Relaxed structures: W3MoO12

In W3MoO12, one W atom in 6 (site 1 of 3) was replaced by V, Nb or Ta. All runs used one cell of 32 atoms, in which the atoms and the lattice relaxed.

V substituting for W (site 1 of 3) in W3MoO12 (P4), 1 in 6, spin-polarized, relaxed in PBEsol:
{"group": "I4", "cell": {"a": 7.443, "c": 15.899}, "sites": [["Mo", "2a", 0, 0, 0.3553], ["Mo", "2a", 0, 0, 0.8569], ["O", "2a", 0, 0, 0.0021], ["O", "2a", 0, 0, 0.2487], ["O", "2a", 0, 0, 0.4967], ["O", "2a", 0, 0, 0.7487], ["O", "4b", 0, 0.5, 0.0023], ["O", "4b", 0, 0.5, 0.2531], ["O", "8c", 0.0019, 0.2483, 0.125], ["O", "8c", 0.0022, 0.249, 0.6251], ["O", "8c", 0.0247, 0.7498, 0.3746], ["O", "8c", 0.025, 0.7514, 0.8757], ["V", "2a", 0, 0, 0.1036], ["W", "2a", 0, 0, 0.6055], ["W", "4b", 0, 0.5, 0.1426], ["W", "4b", 0, 0.5, 0.3923]]}

Nb substituting for W (site 1 of 3) in W3MoO12 (P4), 1 in 6, spin-polarized, relaxed in PBEsol:
{"group": "I4", "cell": {"a": 7.53, "c": 15.885}, "sites": [["Mo", "2a", 0, 0, 0.3581], ["Mo", "2a", 0, 0, 0.8588], ["Nb", "2a", 0, 0, 0.1026], ["O", "2a", 0, 0, 0.2504], ["O", "2a", 0, 0, 0.4998], ["O", "2a", 0, 0, 0.7491], ["O", "2a", 0, 0, 0.9909], ["O", "4b", 0, 0.5, 0.0018], ["O", "4b", 0, 0.5, 0.2537], ["O", "8c", 0, 0.2494, 0.3759], ["O", "8c", 0, 0.2507, 0.8733], ["O", "8c", 0.0011, 0.2488, 0.6269], ["O", "8c", 0.0012, 0.2558, 0.124], ["W", "2a", 0, 0, 0.6093], ["W", "4b", 0, 0.5, 0.1433], ["W", "4b", 0, 0.5, 0.3915]]}

Ta substituting for W (site 1 of 3) in W3MoO12 (P4), 1 in 6, spin-polarized, relaxed in PBEsol:
{"group": "I4mm", "cell": {"a": 7.537, "c": 15.811}, "sites": [["Mo", "2a", 0, 0, 0.3584], ["Mo", "2a", 0, 0, 0.86], ["O", "2a", 0, 0, 0.2496], ["O", "2a", 0, 0, 0.4995], ["O", "2a", 0, 0, 0.7495], ["O", "2a", 0, 0, 0.9903], ["O", "4b", 0, 0.5, 0.0019], ["O", "4b", 0, 0.5, 0.2538], ["O", "8d", 0, 0.2489, 0.6269], ["O", "8d", 0, 0.2491, 0.3757], ["O", "8d", 0, 0.2512, 0.8731], ["O", "8d", 0, 0.2557, 0.1242], ["Ta", "2a", 0, 0, 0.1044], ["W", "2a", 0, 0, 0.6098], ["W", "4b", 0, 0.5, 0.1427], ["W", "4b", 0, 0.5, 0.391]]}
